AgAuCrO3 (C2/c)

The starting structure is that of Ag2TiO3 (C2/c), with Ti replaced by Cr, and the Ag on one of its sites replaced by Au.

Method
VASP relaxed the atoms and the lattice in PBE+U, with PBE PAW potentials (O, Cr_pv, Ag, Au), a 520 eV cutoff, Gaussian smearing of 0.05 eV, U = 3.7 eV on Cr d and 4×4×5 k-points along the computed cell's own vectors. r2SCAN was run once at that geometry, with no U, from the same starting spins. Its potential for Cr has the 3p shell in the core. The spins are collinear and spin–orbit coupling is left out, so no moment has an orbital part. An atom's moment is the part within a sphere round it, so the atoms' moments needn't add up to the cell's. In a test, such moments on V to Ni lay typically 0.2 to 0.4 μB from measured ordered moments. In a test, a search of spin orders like the one below ended with antiparallel spins for three in four known antiferromagnets, and with parallel ones for seven in eight ferromagnets.

Computing times, on virtual CPUs of a shared Intel Xeon server
Method | k-points | Work | Runs | Total CPU time
PBE+U (VASP) | 4×4×5 | 1 cell of 24 atoms, relaxed | 6 | 7.7 h
r2SCAN (VASP) | 4×4×5 | 1 cell of 24 atoms, fixed geometry | 1 | 2.3 h
A total includes any relaxation, mostly from another method's geometry, and further runs for band edges, spin states, other properties or references, whose cells and meshes can differ.

In a metal, r2SCAN tends to overstate moments. The PBE+U formation energy is against the pure elements, each relaxed by the same method but with no U on Cr. It includes the fitted corrections of Wang et al. (2021) that the Materials Project uses: −0.687 eV for each O and −1.999 eV for each Cr. In a test on known compounds, such values lay typically 0.05 eV per atom from measured enthalpies, and over 0.18 in one case of ten. It doesn't show whether the crystal is stable against other compounds.

Structure
The crystal is monoclinic, C2/c (No. 15), with a = 17.415 Å, b = 7.204 Å, c = 5.226 Å, β = 102.8°. These and the sites are of the conventional cell, and the computed one has 24 atoms.

Element | Site | Position | Spin moment in PBE+U (μB) | Spin moment in r2SCAN (μB)
O | 8f | 0.1330, 0.4129, 0.2003 | −0.15 | −0.13
O | 8f | 0.1320, 0.1650, 0.6565 | −0.20 | −0.20
O | 4e | 0, 0.2049, 1/4 | −0.17 | −0.14
O | 4e | 0, 0.5718, 1/4 | −0.08 | −0.04
Cr | 8f | 0.0730, 0.3834, 0.4812 | 2.91 | 2.76
Ag | 8f | 0.4177, 0.3724, 0.0011 | −0.24 | −0.22
Au | 8f | 0.2508, 0.3737, 0.2733 | −0.10 | −0.09

Results
Net spin moment of the 24-atom cell: PBE+U gives 8.56 μB, r2SCAN gives 8.31 μB
Formation energy: PBE+U gives −1.149 eV/atom
Volume: PBE+U gives 13.32 Å³ per atom

In PBE+U the state given has parallel spins, and no gap or one of under 0.1 eV. Its spins started with sizes of 4 μB on Cr. The crystal was first relaxed from a start with parallel spins, and two other patterns of signs were then tried at that geometry. The first state is the one given. The nearest other had antiparallel spins that don't cancel, with a net moment of 5.12 μB for this cell, and lay 34 meV per atom of Cr above it. An order that wasn't tried may lie lower. The relaxation kept the symmetry of the atoms and their starting spins. Any distortions of under 0.02 Å were then averaged out.